Relaxed structures: PbCdSnTe3

Films of PbCdSnTe3 with (11-20) faces were cut to different thicknesses. Each has the bulk's composition, and bare surfaces. The in-plane lattice was held at the bulk's, and all atoms relaxed.

The (11-20) surface of PbCdSnTe3 (P3m1), 4.4 Å film, relaxed in r2SCAN (VASP):
12
Lattice="10.9224 0 0 0 7.7711 0 0 0 15.2095" pbc="T T F"
Te 3.579 0.691 6.289
Te 0.004 4.289 6.347
Pb 9.234 1.476 6.612
Sn 5.393 3.956 6.703
Te 7.191 6.456 6.661
Cd 1.906 6.446 7.559
Cd 1.906 2.56 7.65
Sn 5.393 0.07 8.507
Te 7.191 2.57 8.548
Pb 9.234 5.361 8.598
Te 0.004 0.404 8.862
Te 3.579 4.576 8.92

The (11-20) surface of PbCdSnTe3 (P3m1), 4.4 Å film, relaxed in PBEsol (GPAW):
12
Lattice="10.723 0 0 0 7.6542 0 0 0 15.2095" pbc="T T F"
Te 3.554 0.79 6.312
Te 0.057 4.277 6.316
Te 7.082 6.368 6.522
Pb 8.999 1.393 6.704
Sn 5.293 3.761 6.747
Cd 1.822 6.373 7.497
Cd 1.822 2.546 7.713
Pb 8.999 5.22 8.506
Sn 5.293 7.588 8.463
Te 7.082 2.541 8.687
Te 0.057 0.45 8.893
Te 3.554 4.617 8.897

The (11-20) surface of PbCdSnTe3 (P3m1), 6.6 Å film, relaxed in r2SCAN (VASP) (doubtful: the cell's symmetry or starting geometry may have kept it from a lower structure):
18
Lattice="10.9224 0 0 0 7.7711 0 0 0 17.4191" pbc="T T F"
Te 7.279 6.487 6.285
Te 3.263 0.931 6.535
Pb 8.894 1.254 6.495
Te 0.405 4.097 6.525
Sn 5.733 4.155 6.507
Cd 1.796 6.425 6.801
Te 10.679 0.287 8.71
Cd 1.852 2.545 8.71
Te 7.19 2.582 8.71
Te 3.919 4.917 8.71
Pb 9.335 5.184 8.71
Sn 5.126 7.73 8.71
Cd 1.796 6.425 10.618
Te 3.263 0.931 10.884
Pb 8.894 1.254 10.924
Te 0.405 4.097 10.894
Sn 5.733 4.155 10.912
Te 7.279 6.487 11.134

The (11-20) surface of PbCdSnTe3 (P3m1), 6.6 Å film, relaxed in PBEsol (GPAW) (doubtful: the cell's symmetry or starting geometry may have kept it from a lower structure):
18
Lattice="10.723 0 0 0 7.6542 0 0 0 17.4191" pbc="T T F"
Te 3.191 0.872 6.521
Pb 8.879 1.471 6.518
Sn 5.628 4.104 6.484
Te 7.121 6.464 6.458
Te 0.357 3.911 6.598
Cd 1.733 6.271 6.899
Te 10.514 0.252 8.71
Cd 1.905 2.4 8.71
Te 7.01 2.531 8.71
Te 3.779 4.815 8.71
Pb 9.041 5.142 8.71
Sn 5.078 7.56 8.71
Cd 1.733 6.271 10.52
Te 0.357 3.911 10.821
Te 3.191 0.872 10.898
Pb 8.879 1.471 10.901
Sn 5.628 4.104 10.935
Te 7.121 6.464 10.961

The (11-20) surface of PbCdSnTe3 (P3m1), 8.8 Å film, relaxed in r2SCAN (VASP):
24
Lattice="10.9224 0 0 0 7.7711 0 0 0 19.6286" pbc="T T F"
Te 3.523 0.772 6.026
Te 0.111 4.303 6.056
Te 7.214 6.466 6.179
Pb 9.094 1.349 6.465
Sn 5.504 3.967 6.518
Cd 1.829 6.445 7.056
Cd 1.898 2.596 7.436
Sn 5.358 7.684 8.182
Pb 9.197 5.3 8.296
Te 7.212 2.574 8.479
Te 0.041 0.378 8.609
Te 3.63 4.792 8.609
Te 3.63 0.906 11.02
Te 0.041 4.264 11.02
Te 7.212 6.46 11.15
Pb 9.197 1.415 11.332
Sn 5.358 3.799 11.447
Cd 1.898 6.482 12.193
Cd 1.829 2.56 12.572
Sn 5.504 0.081 13.11
Pb 9.094 5.234 13.163
Te 7.214 2.581 13.449
Te 0.111 0.417 13.573
Te 3.523 4.657 13.602

The (11-20) surface of PbCdSnTe3 (P3m1), 8.8 Å film, relaxed in PBEsol (GPAW):
24
Lattice="10.723 0 0 0 7.6542 0 0 0 19.6286" pbc="T T F"
Te 0.144 4.236 6.114
Te 3.508 0.837 6.155
Te 7.072 6.357 6.24
Pb 8.903 1.302 6.583
Sn 5.361 3.85 6.675
Cd 1.805 6.373 7.086
Cd 1.831 2.558 7.582
Pb 9.021 5.2 8.328
Sn 5.273 7.538 8.311
Te 7.092 2.53 8.642
Te 0.077 0.362 8.691
Te 3.53 4.78 8.739
Te 3.53 0.953 10.89
Te 0.077 4.19 10.937
Te 7.092 6.357 10.987
Pb 9.021 1.373 11.301
Sn 5.273 3.711 11.318
Cd 1.831 6.386 12.047
Cd 1.805 2.546 12.542
Sn 5.361 0.023 12.953
Pb 8.903 5.129 13.045
Te 7.072 2.53 13.389
Te 0.144 0.409 13.514
Te 3.508 4.664 13.474
